Computed properties of Zr3TiC2Ge2 (P3m1)

Zr3TiC2Ge2 was modelled from Zr3TiC2Sn2 (P3m1) by replacing Sn by Ge.

How was it computed?
Structure relaxed by r2SCAN in a DFT program. Relaxed separately: the hybrid HISS+SOC and PBEsol.

Computing times, on virtual CPUs of a shared AMD EPYC server
Method | k-points | One run
r2SCAN | 13×13×3 | 63 s on 1 CPU
PBEsol | 13×13×3 | 34 s on 1 CPU
r2SCAN (second run) | 13×13×3 | 38 s on 1 CPU
HISS+SOC | 11×11×3 | 3 min on 16 CPUs
PBEsol+DMFT (w2dynamics) | 12×12×2 | not given
One run is the wall time to compute the 8-atom cell from scratch, at fixed geometry with those k-points, plus any analysis of its bands, orbitals and charges, which differs between methods. DMFT's k-points and times are for primitive cells, which can have fewer atoms, and one run covers its bands and all the iterations of its loop.

The formation energy's elemental references include diamond-cubic C. HISS+SOC tends to make a metal's bands too wide and its moments too large, so a GGA is often nearer to measurement. HISS is a doubly range-separated hybrid on PBE, with exact exchange only at middle range. The density of states is a broadened average over interpolated bands, and can be 20% or more from the value at the Fermi level itself.

What does the calculation predict?
Formation energy (eV/atom): r2SCAN gives −0.903, PBEsol gives −0.882
Volume per atom (Å³): r2SCAN gives 15.76, HISS+SOC gives 15.45, PBEsol gives 15.36
Bulk modulus (GPa): r2SCAN gives 153, PBEsol gives 156
Density of states at E_F (states/eV per atom): r2SCAN gives 0.37, HISS+SOC gives 0.27, PBEsol gives 0.37

It has no band gap in r2SCAN, and the states at the Fermi level are mainly Zr d and Ti d. It has none in HISS+SOC either. Dynamical mean-field theory (PBEsol+DMFT in w2dynamics; U = 3.7 eV and J = 0.57 eV on Ti d) describes the paramagnet at 600 K. Such results depend on U and J. The paramagnet is a Fermi liquid. It has a mass enhancement of 1.0 and no large unscreened d moment.

What is known of its stability?
At 0 K, PBEsol finds no imaginary vibration at the zone centre, though the machine-learned potential PET-MAD-S 1.6 finds it unstable, with imaginary vibration in a supercell of 32 atoms (down to 36i cm⁻¹).

Where are the atoms?
The crystal is trigonal (P3m1). Its primitive cell in JSON:
{"lattice_angstrom": [[1.6411, 0.0, 2.8425], [1.6411, 0.0, -2.8425], [0.0, 13.5138, 0.0]], "species": ["C", "C", "Ti", "Zr", "Zr", "Zr", "Ge", "Ge"], "fractional": [[0.6667, 0.3333, 0.4261], [0.6667, 0.3333, 0.9107], [0.3333, 0.6667, 0.8304], [0.0, 0.0, 0.0077], [0.0, 0.0, 0.3308], [0.3333, 0.6667, 0.5215], [0.0, 0.0, 0.6826], [0.3333, 0.6667, 0.1692]]}